Crystal record: RuSiTe4 (Pca21)

This crystal was derived from PbTe2 (Pa-3) by replacing Pb by Si, then making a 2 + 2 superlattice of Si and Ru (001) planes.

r2SCAN: meta-GGA DFT (VASP), gave the structure
PBEsol: plane-wave DFT (VASP), relaxed for itself
PET-OMat-S: machine-learned potential, relaxed for itself
BEEF-vdW: plane-wave DFT (VASP), relaxed for itself

Computing times, on virtual CPUs of a shared AMD EPYC server
Method | k-points | One run
r2SCAN (VASP) | 5×5×3 | not given
r2SCAN (GPAW) | 5×5×3 | 31 min on 8 CPUs
PBEsol (VASP) | 5×5×3 | not given
BEEF-vdW (VASP) | 5×5×3 | not given
PET-OMat-S | n/a | under 1 s on 1 CPU
One run is the wall time to compute the 24-atom cell from scratch, at fixed geometry with those k-points, plus any analysis of its bands, orbitals and charges, which differs between methods.

BEEF-vdW is a GGA with nonlocal correlation for dispersion forces, fitted with surface chemistry in mind. The density of states is a broadened average over interpolated bands, and can be 20% or more from the value at the Fermi level itself.

data_RuSiTe4
_symmetry_space_group_name_H-M 'Pca21'
_symmetry_Int_Tables_number 29
_cell_length_a 6.537
_cell_length_b 13.926
_cell_length_c 6.554
_cell_angle_alpha 90
_cell_angle_beta 90
_cell_angle_gamma 90
loop_
_atom_site_label
_atom_site_fract_x
_atom_site_fract_y
_atom_site_fract_z
Te1 0.3694 0.5583 0.1368
Te2 0.3946 0.0628 0.1038
Te3 0.3674 0.3286 0.372
Te4 0.8847 0.2134 0.3864
Ru1 0.4974 0.3861 0.0101
Si1 0.4892 0.1419 0.4909

Property | Method and value
Formation energy (eV/atom) | r2SCAN gives −0.037, PBEsol gives −0.077, PET-OMat-S gives −0.058, BEEF-vdW gives 0.016
Volume per atom (Å³) | r2SCAN gives 24.86, PBEsol gives 23.70, PET-OMat-S gives 24.61, BEEF-vdW gives 25.66
Bulk modulus (GPa) | PET-OMat-S gives 64
Density of states within 0.4 eV of E_F (states/eV per atom) | r2SCAN gives 0.35, PBEsol gives 0.42, BEEF-vdW gives 0.39

It has no band gap in r2SCAN, and the states at the Fermi level are mainly Te p and Ru d.

At 0 K, PET-OMat-S finds no imaginary vibration at the zone centre.